Crystal record: Ni5CrO8 (R-3m)

The starting structure is that of CuCo5O8 (R-3m), with Cu replaced by Cr, and Co replaced by Ni.

VASP relaxed the atoms and the lattice in PBE+U, with PBE PAW potentials (O, Cr_pv, Ni_pv), a 520 eV cutoff, Gaussian smearing of 0.05 eV, U = 3.7 eV on Cr d, U = 6.2 eV on Ni d and 5×5×5 k-points along the computed cell's own vectors. r2SCAN was run once at that geometry, with no U, from the same starting spins. Its potential for Cr has the 3p shell in the core. The spins are collinear and spin–orbit coupling is left out, so no moment has an orbital part. An atom's moment is the part within a sphere round it, so the atoms' moments needn't add up to the cell's. In a test, such moments on V to Ni lay typically 0.2 to 0.4 μB from measured ordered moments. In a test, a search of spin orders like the one below ended with antiparallel spins for three in four known antiferromagnets, and with parallel ones for seven in eight ferromagnets.

Computing times, on virtual CPUs of a shared Intel Xeon server
Method | k-points | Work | Runs | Total CPU time
PBE+U (VASP) | 5×5×5 | 1 cell of 14 atoms, relaxed | 12 | 14 h
r2SCAN (VASP) | 5×5×5 | 1 cell of 14 atoms, fixed geometry | 1 | 44 min
A total includes any relaxation, mostly from another method's geometry, and further runs for band edges, spin states, other properties or references, whose cells and meshes can differ.

In a metal, r2SCAN tends to overstate moments. The PBE+U formation energy is against the pure elements, each relaxed by the same method but with no U on Cr or Ni. It includes the fitted corrections of Wang et al. (2021) that the Materials Project uses: −0.687 eV for each O, −1.999 eV for each Cr and −2.541 eV for each Ni. In a test on known compounds, such values lay typically 0.05 eV per atom from measured enthalpies, and over 0.18 in one case of ten. It doesn't show whether the crystal is stable against other compounds.

The crystal is trigonal, R-3m (No. 166, hexagonal axes), with a = 5.852 Å, c = 14.726 Å. These and the sites are of the conventional cell, and the computed one has 14 atoms.

Element | Site | Position | Spin moment in PBE+U (μB) | Spin moment in r2SCAN (μB)
O | 6c | 0, 0, 0.2659 | −0.22 | 0.13
O | 18h | 0.1800, 0.3599, 0.0827 | −0.08 | 0.23
Cr | 3b | 0, 0, 1/2 | 2.78 | 2.66
Ni | 6c | 0, 0, 0.1285 | 1.76 | 1.82
Ni | 9e | 0, 1/2, 0 | 1.50 | 1.49

Net spin moment of the 14-atom cell: PBE+U gives 10.00 μB, r2SCAN gives 12.78 μB
Formation energy: PBE+U gives −1.280 eV/atom
Volume: PBE+U gives 10.40 Å³ per atom

In PBE+U the state given has parallel spins, and no gap or one of under 0.1 eV. Its spins started with sizes of 4 μB on Cr and 3 μB on Ni. The crystal was first relaxed from a start with parallel spins, and two other patterns of signs were then tried at that geometry. The first state is the one given. The nearest other had antiparallel spins that don't cancel, with a net moment of 2.00 μB for this cell, and lay 46 meV per atom of Cr or Ni above it. An order that wasn't tried may lie lower. The relaxation kept the symmetry of the atoms and their starting spins. Any distortions of under 0.02 Å were then averaged out. r2SCAN reached another spin state than PBE+U did.